IrCu (C2/m)

The starting structure is that of AlCu (C2/m), with Al replaced by Ir.

Structure relaxed by PBEsol in a DFT program. Relaxed separately: the machine-learned potential SevenNet-l3i5.

Computing times, on virtual CPUs of a shared Intel Xeon (Granite Rapids) server
Method | k-points | One run
PBEsol | 8×8×8 | 3.8 min on 2 CPUs
r2SCAN+D3(BJ) | 8×8×8 | 2 min on 4 CPUs
SevenNet-l3i5 | n/a | under 1 s on 1 CPU
One run is the wall time to compute the 10-atom cell from scratch, at fixed geometry with those k-points, plus any analysis of its bands, orbitals and charges, which differs between methods.

A machine-learned potential finds that this structure, once disturbed, distorts and gains at least 248 meV per atom. The density of states is a broadened average over interpolated bands, and can be 20% or more from the value at the Fermi level itself.

{"space_group": "C2/m (No. 12)", "abc_angstrom": [11.497, 4.279, 6.602], "angles": [90, 123.72, 90], "sites": [["Cu", "2a", 0, 0, 0], ["Cu", "4i", 0.2487, 0, 0.3052], ["Cu", "4i", 0.0827, 0, 0.4228], ["Ir", "2d", 0, 0.5, 0.5], ["Ir", "4i", 0.7966, 0, 0.1229], ["Ir", "4i", 0.6023, 0, 0.2192]]}

Formation energy (eV/atom): PBEsol gives 0.487, SevenNet-l3i5 gives 0.424
Volume per atom (Å³): PBEsol gives 13.50, SevenNet-l3i5 gives 14.18
Bulk modulus (GPa): SevenNet-l3i5 gives 195
Density of states at E_F (states/eV per atom): PBEsol gives 1.28

It has no band gap in PBEsol, and the states at the Fermi level are mainly Ir d.

At 0 K, SevenNet-l3i5 finds it unstable, with imaginary vibration at the zone centre (down to 26i cm⁻¹). In PBEsol another structure, of space group R-3m, lies 374 meV/atom lower.